Relaxed structures: HfZr3O8

A uniaxial stress strained HfZr3O8 along [110]. Positive strain is tensile. Indices refer to the conventional cell of the ordered crystal (I-42m). On the tetragonal axes of the simpler crystal in which Zr and Hf aren't told apart, [110] is of the type <100>. The atoms and the rest of the lattice relaxed, so that the only stress is the imposed one.

HfZr3O8 (I-42m), -2% uniaxial strain along [110], relaxed in PBEsol (Quantum ESPRESSO):
{"group": "Fmm2", "cell": {"a": 7.016, "b": 7.246, "c": 10.358}, "sites": [["Hf", "4a", 0, 0, 0.5018], ["O", "8c", 0, 0.2489, 0.3523], ["O", "8c", 0, 0.2498, 0.1], ["O", "8d", 0.2475, 0, 0.6493], ["O", "8d", 0.2493, 0, 0.3982], ["Zr", "4a", 0, 0, 0.0005], ["Zr", "8b", 0.25, 0.25, 0.249]]}

HfZr3O8 (I-42m), -1% uniaxial strain along [110], relaxed in PBEsol (Quantum ESPRESSO):
{"group": "Fmm2", "cell": {"a": 7.088, "b": 7.202, "c": 10.347}, "sites": [["Hf", "4a", 0, 0, 0.5009], ["O", "8c", 0, 0.2481, 0.3518], ["O", "8c", 0, 0.2499, 0.1003], ["O", "8d", 0.2474, 0, 0.649], ["O", "8d", 0.2498, 0, 0.3988], ["Zr", "4a", 0, 0, 0.0003], ["Zr", "8b", 0.25, 0.25, 0.2495]]}

HfZr3O8 (I-42m), +2% uniaxial strain along [110], relaxed in PBEsol (Quantum ESPRESSO):
{"group": "Fmm2", "cell": {"a": 7.077, "b": 7.303, "c": 10.325}, "sites": [["Hf", "4a", 0, 0, 0.5019], ["O", "8c", 0, 0.2488, 0.3516], ["O", "8c", 0, 0.2497, 0.0995], ["O", "8d", 0.2471, 0, 0.6498], ["O", "8d", 0.2494, 0, 0.3989], ["Zr", "4a", 0, 0, 0.0005], ["Zr", "8b", 0.25, 0.25, 0.249]]}

HfZr3O8 (I-42m), +2% uniaxial strain along [110], other dimensions held, relaxed in PBEsol (Quantum ESPRESSO):
{"group": "Fmm2", "cell": {"a": 7.16, "b": 7.303, "c": 10.338}, "sites": [["Hf", "4a", 0, 0, 0.5012], ["O", "8c", 0, 0.2477, 0.3502], ["O", "8c", 0, 0.2496, 0.0988], ["O", "8d", 0.2468, 0, 0.6505], ["O", "8d", 0.2499, 0, 0.4003], ["Zr", "4a", 0, 0, 0.0004], ["Zr", "8b", 0.25, 0.25, 0.2493]]}
